Relaxed structures: ScBi2AlO6

One point defect at a time was put into ScBi2AlO6: O vacancy (next to 1 Al); Bi vacancy (site 2 of 2); Al-on-Bi antisite (site 2 of 2). The perfect cell has 30 atoms. Its lattice was held, and the atoms relaxed.

A neutral O vacancy (next to 1 Al) in ScBi2AlO6 (R3), 30-atom cell, relaxed in PBEsol (Quantum ESPRESSO):
29
Lattice="-2.7674 4.7932 0 2.7674 4.7932 0 0 0 -13.776" pbc="T T T"
Bi -2.755 4.792 -13.695
O 1.166 2.089 -13.086
O 0.311 4.794 -13.08
O 1.169 7.516 -13.117
Al -0.04 6.413 -12.153
Bi -0.042 3.225 -11.403
O -1.149 5.335 -10.853
O 1.367 6.01 -10.914
O -0.404 7.875 -10.907
Sc 2.61 4.843 -9.944
Bi -0.107 6.37 -9.071
O 1.023 4.286 -8.657
O 0.274 1.656 -8.584
Al 0.152 3.14 -7.49
Bi -2.53 4.524 -6.953
O -0.235 4.666 -6.367
O -1.132 2.354 -6.343
O 1.524 2.714 -6.344
Sc 0.088 6.346 -5.322
Bi 0.046 3.16 -4.488
O 1.231 5.28 -3.903
O -1.516 5.925 -3.908
O 0.425 7.973 -3.884
Al -2.734 4.799 -2.969
Bi 0.031 6.407 -2.218
O -0.351 1.476 -1.724
O 1.693 3.753 -1.708
O -1.317 4.399 -1.693
Sc 0.004 3.201 -0.722

A neutral Bi vacancy (site 2 of 2) in ScBi2AlO6 (R3), 30-atom cell, spin-polarized, relaxed in PBEsol (Quantum ESPRESSO):
29
Lattice="-2.7674 4.7932 0 2.7674 4.7932 0 0 0 -13.776" pbc="T T T"
Bi 0 0 -13.707
O 1.198 2.095 -13.058
O -1.552 2.708 -13.058
O 0.354 4.783 -13.058
Al 0 6.391 -12.177
Bi 0 3.195 -11.373
O -1.096 5.337 -10.833
O 1.461 5.969 -10.833
O -0.365 7.867 -10.833
Sc 0 0 -9.684
Bi 0 6.391 -9.204
O 0.705 1.762 -8.662
O -1.594 3.302 -8.662
O 0.889 4.522 -8.662
Al 0 3.195 -7.517
O -1.064 2.161 -6.332
O 1.428 2.791 -6.332
O -0.364 4.634 -6.332
Sc 0 6.391 -5.457
Bi 0 3.195 -4.661
O 1.155 5.241 -3.893
O -1.573 5.966 -3.893
O 0.418 7.966 -3.893
Al 0 0 -2.982
Bi 0 6.391 -2.28
O -0.363 1.453 -1.688
O 1.691 3.752 -1.688
O -1.328 4.381 -1.688
Sc 0 3.195 -0.726

A neutral Al-on-Bi antisite (site 2 of 2) in ScBi2AlO6 (R3), 30-atom cell, relaxed in PBEsol (Quantum ESPRESSO):
30
Lattice="-2.7674 4.7932 0 2.7674 4.7932 0 0 0 -13.776" pbc="T T T"
Bi 0 0 -13.737
O 1.2 2.087 -13.108
O -1.56 2.71 -13.108
O 0.36 4.789 -13.108
Al 0 6.391 -12.142
Bi 0 3.195 -11.452
O -1.08 5.332 -10.886
O 1.457 5.985 -10.886
O -0.377 7.856 -10.886
Sc 0 0 -9.914
Bi 0 6.391 -9.066
O 0.438 1.522 -8.394
O -1.668 3.652 -8.394
O 1.23 4.412 -8.394
Al 0 3.195 -7.52
Al 0 0 -7.125
O -0.821 1.736 -6.286
O 1.674 3.214 -6.286
O -0.853 4.636 -6.286
Sc 0 6.391 -5.42
Bi 0 3.195 -4.506
O 1.138 5.258 -3.932
O -1.55 5.972 -3.932
O 0.412 7.943 -3.932
Al 0 0 -3.026
Bi 0 6.391 -2.27
O -0.355 1.462 -1.752
O 1.678 3.754 -1.752
O -1.323 4.37 -1.752
Sc 0 3.195 -0.76
